Trigonal HfNb2MoN4 from first principles

This crystal was built from HfW2MoN4 (P3m1; itself made from MoN by substitution) by replacing W by Nb.

VASP relaxed the cell in PBE, with PBE PAW potentials (N, Nb_sv, Mo_sv, Hf_pv), a 520 eV cutoff, Gaussian smearing of 0.1 eV. A copy was also relaxed with the machine-learned potential MACE-MPA-0.

Computing times, on virtual CPUs of a shared server
Method | k-points | One run
PBE (VASP) | 15×15×3 | 3.2 min on 2 CPUs
r2SCAN (VASP) | 15×15×3 | 6.8 min on 2 CPUs
MACE-MPA-0 | n/a | under 1 s on 1 CPU
One run is the wall time to compute the 8-atom cell from scratch, at fixed geometry with those k-points, plus any analysis of its bands, orbitals and charges, which differs between methods.

A machine-learned potential finds that this structure, once disturbed, distorts and gains at least 5 meV per atom. The density of states is a broadened average over interpolated bands, and can be 20% or more from the value at the Fermi level itself.

data_HfNb2MoN4
_symmetry_space_group_name_H-M 'P3m1'
_symmetry_Int_Tables_number 156
_cell_length_a 2.949
_cell_length_b 2.949
_cell_length_c 11.641
_cell_angle_alpha 90
_cell_angle_beta 90
_cell_angle_gamma 120
loop_
_atom_site_label
_atom_site_fract_x
_atom_site_fract_y
_atom_site_fract_z
N1 0.6667 0.3333 0.1216
N2 0.3333 0.6667 0.373
N3 0.6667 0.3333 0.631
N4 0.3333 0.6667 0.8738
Mo1 0 0 0.7516
Hf1 0 0 0.5023
Nb1 0 0 0.9976
Nb2 0 0 0.2491

Method | Formation energy (eV/atom) | Volume per atom (Å³) | Bulk modulus (GPa) | Density of states at E_F (states/eV per atom)
PBE | −0.932 | 10.96 | n/a | 0.32
MACE-MPA-0 | −0.913 | 11.01 | 327 | n/a

It has no band gap in PBE, and the states at the Fermi level are mainly Nb d and Mo d.

At 0 K, MACE-MPA-0 finds it unstable, with imaginary vibration in a supercell of 32 atoms (down to 110i cm⁻¹).